Computed properties of Au7Cu3 (C2)

The starting structure is that of Au (P6_3/mmc), with 3/10 of the Au replaced by Cu in one ordered arrangement.

How was it computed?
GPAW relaxed the cell in PBE, with GPAW's PBE PAW data sets, plane waves to 550 eV, Gaussian smearing of 0.1 eV. A copy was also relaxed with the machine-learned potential SevenNet-l3i5.

Computing times, on virtual CPUs of a shared server
Method | k-points | One run
PBE (GPAW) | 8×8×5 | 2.5 min on 8 CPUs
r2SCAN (VASP) | 8×8×5 | not given
SevenNet-l3i5 | n/a | under 1 s on 1 CPU
One run is the wall time to compute the 10-atom cell from scratch, at fixed geometry with those k-points, plus any analysis of its bands, orbitals and charges, which differs between methods.

The density of states is a broadened average over interpolated bands, and can be 20% or more from the value at the Fermi level itself. A review of the runs doubts the density of states, as the k-mesh, or the interpolation on it, may be too coarse.

What does the calculation predict?
Formation energy (eV/atom): PBE gives 0.014, SevenNet-l3i5 gives 0.013
Volume per atom (Å³): PBE gives 16.66, SevenNet-l3i5 gives 16.48
Bulk modulus (GPa): SevenNet-l3i5 gives 134
Density of states at E_F (states/eV per atom): PBE gives 0.32

It has no band gap in PBE. The force field EAM disagrees on the bulk modulus, giving 203 GPa.

What is known of its stability?
At 0 K, SevenNet-l3i5 finds no imaginary vibration in a supercell of 80 atoms.

Where are the atoms?
data_Au7Cu3
_symmetry_space_group_name_H-M 'C2'
_symmetry_Int_Tables_number 5
_cell_length_a 9.893
_cell_length_b 4.995
_cell_length_c 7.24
_cell_angle_alpha 90
_cell_angle_beta 111.34
_cell_angle_gamma 90
loop_
_atom_site_label
_atom_site_fract_x
_atom_site_fract_y
_atom_site_fract_z
Cu1 0 0.3765 0
Cu2 0.0987 0.8588 0.1965
Au1 0.3129 0.5414 0.0904
Au2 0.4042 0.0353 0.2922
Au3 0.1968 0.3618 0.3857
Au4 0 0.0289 0.5